Magnetic moments of Eu12Co6Sn (Im-3)

The starting structure is that of Sm12Co6Pb (Im-3), with Sm replaced by Eu, and Pb replaced by Sn.

Method
VASP relaxed the atoms and the lattice in PBE+U, with PBE PAW potentials (Co, Sn_d, Eu), a 520 eV cutoff, Gaussian smearing of 0.1 eV, U = 6 eV on Eu f and 4×4×4 k-points along the computed cell's own vectors. The spins are collinear and spin–orbit coupling is left out, so no moment has an orbital part. An atom's moment is the part within a sphere round it, so the atoms' moments needn't add up to the cell's. In a test, such moments on V to Ni lay typically 0.2 to 0.4 μB from measured ordered moments. In a test, a search of spin orders like the one below ended with antiparallel spins for three in four known antiferromagnets, and with parallel ones for seven in eight ferromagnets.

Computing times, on virtual CPUs of a shared server
Method | k-points | Work | Runs | Total CPU time
PBE+U (VASP) | 4×4×4 | 1 cell of 19 atoms, relaxed | 5 | 34 h
A total includes any relaxation, mostly from another method's geometry, and further runs for band edges, spin states, other properties or references, whose cells and meshes can differ.

The PBE+U formation energy is against the pure elements, each relaxed by the same method, and has no fitted corrections. In a test on known compounds, such values lay typically 0.05 eV per atom from measured enthalpies, and over 0.18 in one case of ten.

Structure
The crystal is cubic (Im-3). Its 19-atom cell in fractional coordinates:
a, b, c = 9.06, 9.06, 9.06 Å; α, β, γ = 109.47°, 109.47°, 109.47°
Co 0.8963 0.3963 0.5
Co 0.1037 0.6037 0.5
Co 0.3963 0.5 0.8963
Co 0.6037 0.5 0.1037
Co 0.5 0.8963 0.3963
Co 0.5 0.1037 0.6037
Sn 0 0 0
Eu 0.8145 0.6983 0.5128
Eu 0.1855 0.3017 0.4872
Eu 0.1855 0.6983 0.8838
Eu 0.8145 0.3017 0.1162
Eu 0.6983 0.5128 0.8145
Eu 0.3017 0.4872 0.1855
Eu 0.6983 0.8838 0.1855
Eu 0.3017 0.1162 0.8145
Eu 0.5128 0.8145 0.6983
Eu 0.4872 0.1855 0.3017
Eu 0.1162 0.8145 0.3017
Eu 0.8838 0.1855 0.6983

Spin moments in μB, in the same order of atoms:
PBE+U: −1.42 −1.42 −1.42 −1.42 −1.42 −1.42 −0.01 6.84 6.84 6.84 6.84 6.84 6.84 6.84 6.84 6.84 6.84 6.84 6.84

Results
Property | Method and value
Net spin moment of the 19-atom cell | PBE+U gives 82.04 μB
Formation energy | PBE+U gives 0.069 eV/atom
Volume | PBE+U gives 30.13 Å³ per atom

In PBE+U the state given has antiparallel spins that don't cancel, and no gap or one of under 0.1 eV. Its spins started with sizes of 2.5 μB on Co and 7 μB on Eu. The crystal was first relaxed from a start with the spin of Eu opposed to those of the 3d metals, and one other pattern of signs was then tried at that geometry. The first state is the one given. The other had parallel spins, with a net moment of 92.97 μB for this cell, and lay 55 meV per atom of Co or Eu above it. An order that wasn't tried may lie lower. The relaxation kept the symmetry of the atoms and their starting spins. Any distortions of under 0.02 Å were then averaged out.

As the formation energy is positive, the crystal is unstable against its elements in this method.